Relaxed structures: Cr3Ge

In Cr3Ge, every Cr atom was replaced by Ti, Fe, Ta or W. Each began in the structure of Cr3Ge, and the atoms and the lattice relaxed within its symmetry.

Ta3Ge (Pm-3n), relaxed in HSE06:
{"group": "Pm-3n", "cell": {"a": 5.15}, "sites": [["Ge", "2a", 0, 0, 0], ["Ta", "6c", 0, 0.5, 0.25]]}

W3Ge (Pm-3n), held on the lattice of Cr3Ge, relaxed in r2SCAN:
{"group": "Pm-3n", "cell": {"a": 4.546}, "sites": [["Ge", "2a", 0, 0, 0], ["W", "6c", 0, 0.5, 0.25]]}

W3Ge (Pm-3n), held on the lattice of Cr3Ge, relaxed in PBEsol:
{"group": "Pm-3n", "cell": {"a": 4.528}, "sites": [["Ge", "2a", 0, 0, 0], ["W", "6c", 0, 0.5, 0.25]]}

W3Ge (Pm-3n), held on the lattice of Cr3Ge, relaxed in HSE06:
{"group": "Pm-3n", "cell": {"a": 4.516}, "sites": [["Ge", "2a", 0, 0, 0], ["W", "6c", 0, 0.5, 0.25]]}
